Relaxed structures: HgO

In HgO, one O atom in 16 was replaced by S, As or Se. All runs used one cell of 32 atoms, in which the atoms and the lattice relaxed.

S substituting for O in HgO (Pnma), 1 in 16, relaxed in r2SCAN+D3(BJ):
32
Lattice="-6.6878 5.5884 -0.0989 6.6878 5.5884 0.0989 0.0413 5.5884 -7.1993" pbc="T T T"
O -4.206 9.78 -6.947
S 2.437 9.78 -6.798
Hg -0.64 7.014 -6.281
Hg -3.98 12.451 -6.328
Hg -0.64 12.545 -6.281
Hg 2.708 12.697 -6.229
O -0.872 9.78 -5.613
O 5.766 9.78 -5.587
O 1.005 6.905 -5.089
O 1.005 12.654 -5.089
Hg 0.768 4.191 -4.546
Hg -2.581 9.78 -4.53
Hg 0.752 9.78 -4.379
Hg 4.147 9.78 -4.34
O -2.476 7.005 -3.895
O 4.212 6.966 -3.796
O -4.287 9.78 -3.424
O 2.428 9.78 -3.208
Hg -4.172 7.002 -2.773
Hg -0.824 6.994 -2.717
Hg 2.516 6.969 -2.674
Hg -0.824 12.566 -2.717
O -1.041 4.191 -2.266
O -0.738 9.78 -2.172
O -5.853 7.007 -1.637
O 0.835 6.964 -1.539
Hg 0.633 4.191 -1.094
Hg -2.606 4.191 -0.965
Hg -2.402 9.78 -1.017
Hg 0.849 9.78 -0.904
O -2.319 6.855 -0.276
O 4.369 7.116 -0.177

S substituting for O in HgO (Pnma), 1 in 16, relaxed in rVV10:
32
Lattice="-6.8151 5.642 -0.0942 6.8151 5.642 0.0942 0.0493 5.642 -7.343" pbc="T T T"
O -4.276 9.874 -7.075
S 2.506 9.874 -6.917
Hg -4.069 12.566 -6.459
Hg -0.664 7.08 -6.409
Hg -0.664 12.667 -6.409
Hg 2.747 12.823 -6.365
O -0.882 9.874 -5.734
O 5.884 9.874 -5.711
O 1.013 6.967 -5.184
O 1.013 12.78 -5.184
Hg 0.794 4.232 -4.636
Hg -2.621 9.874 -4.612
Hg 0.773 9.874 -4.468
Hg 4.239 9.874 -4.423
O -2.517 7.068 -3.985
O 4.298 7.037 -3.891
O -4.357 9.874 -3.472
O 2.48 9.874 -3.263
Hg -4.245 7.068 -2.828
Hg -0.834 7.059 -2.77
Hg -0.834 12.688 -2.77
Hg 2.57 7.037 -2.734
O -1.044 4.232 -2.311
O -0.753 9.874 -2.224
O -5.955 7.079 -1.654
O 0.86 7.026 -1.56
Hg 0.665 4.232 -1.108
Hg -2.639 4.232 -0.974
Hg -2.444 9.874 -1.029
Hg 0.868 9.874 -0.926
O -2.378 6.916 -0.298
O 4.437 7.189 -0.204

As substituting for O in HgO (Pnma), 1 in 16, spin-polarized, relaxed in r2SCAN+D3(BJ):
32
Lattice="-6.726 5.527 -0.0566 6.726 5.527 0.0566 0.0883 5.527 -7.2699" pbc="T T T"
O -4.173 9.672 -6.953
As 2.536 9.672 -6.769
Hg -0.638 6.943 -6.355
Hg -3.999 12.336 -6.407
Hg -0.638 12.401 -6.355
Hg 2.727 12.535 -6.351
O -0.847 9.672 -5.62
O 5.845 9.672 -5.62
O 1.034 6.836 -5.201
O 1.034 12.509 -5.201
Hg 0.811 4.145 -4.567
Hg -2.563 9.672 -4.553
Hg 0.779 9.672 -4.371
Hg 4.222 9.672 -4.344
O -2.463 6.926 -3.925
O 4.263 6.892 -3.868
O -4.264 9.672 -3.443
O 2.474 9.672 -3.206
Hg -4.163 6.928 -2.795
Hg -0.796 6.923 -2.761
Hg -0.796 12.422 -2.761
Hg 2.563 6.889 -2.739
O -1.092 4.145 -2.274
O -0.671 9.672 -2.215
O -5.848 6.921 -1.656
O 0.878 6.896 -1.6
Hg 0.613 4.145 -1.086
Hg -2.371 9.672 -1.048
Hg -2.633 4.145 -0.947
Hg 0.884 9.672 -0.911
O -2.374 6.749 -0.265
O 4.352 7.069 -0.208

As substituting for O in HgO (Pnma), 1 in 16, spin-polarized, relaxed in rVV10:
32
Lattice="-6.859 5.5768 -0.0422 6.859 5.5768 0.0422 0.1068 5.5768 -7.4188" pbc="T T T"
O -4.239 9.759 -7.076
As 2.62 9.759 -6.89
Hg -0.659 7.002 -6.482
Hg -4.086 12.438 -6.539
Hg -0.659 12.516 -6.482
Hg 2.773 12.658 -6.496
O 5.976 9.759 -5.757
O -0.856 9.759 -5.747
O 1.049 6.893 -5.298
O 1.049 12.626 -5.298
Hg 0.846 4.183 -4.661
Hg -2.6 9.759 -4.639
Hg 0.803 9.759 -4.465
Hg 4.328 9.759 -4.433
O -2.496 6.982 -4.012
O 4.363 6.96 -3.97
O -4.329 9.759 -3.489
O 2.531 9.759 -3.271
Hg -4.228 6.989 -2.845
Hg -0.796 6.985 -2.812
Hg 2.631 6.953 -2.803
Hg -0.796 12.534 -2.812
O -1.107 4.183 -2.323
O -0.681 9.759 -2.276
O -5.942 6.99 -1.664
O 0.917 6.952 -1.621
Hg 0.643 4.183 -1.104
Hg -2.418 9.759 -1.068
Hg -2.671 4.183 -0.951
Hg 0.902 9.759 -0.936
O -2.439 6.8 -0.283
O 4.42 7.142 -0.241

Se substituting for O in HgO (Pnma), 1 in 16, relaxed in r2SCAN+D3(BJ):
32
Lattice="-6.7092 5.6047 -0.1147 6.7092 5.6047 0.1147 0.0251 5.6047 -7.2589" pbc="T T T"
O -4.222 9.808 -7.008
Se 2.408 9.808 -6.83
Hg -3.971 12.449 -6.371
Hg -0.621 7.054 -6.325
Hg -0.621 12.563 -6.325
Hg 2.739 12.772 -6.257
O -0.894 9.808 -5.608
O 5.756 9.808 -5.624
O 1.019 6.899 -5.132
O 1.019 12.717 -5.132
Hg 0.742 4.203 -4.607
Hg -2.619 9.808 -4.557
Hg 0.728 9.808 -4.37
Hg 4.15 9.808 -4.355
O -2.515 7.032 -3.916
O 4.194 6.98 -3.801
O -4.344 9.808 -3.485
O 2.424 9.808 -3.223
Hg -4.22 7.026 -2.811
Hg -0.861 7.017 -2.742
Hg 2.489 6.986 -2.696
Hg 5.848 6.994 -2.627
O -1.101 4.203 -2.348
O -0.676 9.808 -2.201
O -5.907 7.034 -1.686
O 0.802 6.978 -1.571
Hg 0.595 4.203 -1.193
Hg -2.347 9.808 -1.052
Hg -2.62 4.203 -0.992
Hg 0.886 9.808 -0.906
O -2.284 6.819 -0.254
O 4.425 7.192 -0.139

Se substituting for O in HgO (Pnma), 1 in 16, relaxed in rVV10:
32
Lattice="-6.8402 5.6558 -0.1052 6.8402 5.6558 0.1052 0.0383 5.6558 -7.3997" pbc="T T T"
O -4.289 9.898 -7.128
Se 2.489 9.898 -6.937
Hg -0.644 7.114 -6.452
Hg -4.06 12.56 -6.5
Hg -0.644 12.682 -6.452
Hg 2.781 12.892 -6.395
O -0.902 9.898 -5.728
O 5.881 9.898 -5.745
O 1.028 6.956 -5.227
O 1.028 12.839 -5.227
Hg 0.775 4.242 -4.693
Hg -2.655 9.898 -4.634
Hg 0.751 9.898 -4.458
Hg 4.249 9.898 -4.432
O -2.557 7.09 -4.003
O 4.284 7.049 -3.898
O -4.41 9.898 -3.525
O 2.478 9.898 -3.276
Hg -4.294 7.089 -2.862
Hg -0.87 7.079 -2.794
Hg 2.546 7.051 -2.757
Hg 5.971 7.061 -2.689
O -1.105 4.242 -2.391
O -0.686 9.898 -2.255
O -6.011 7.108 -1.699
O 0.829 7.031 -1.593
Hg 0.629 4.242 -1.206
Hg -2.385 9.898 -1.064
Hg -2.65 4.242 -0.993
Hg 0.908 9.898 -0.93
O -2.347 6.879 -0.278
O 4.494 7.26 -0.173
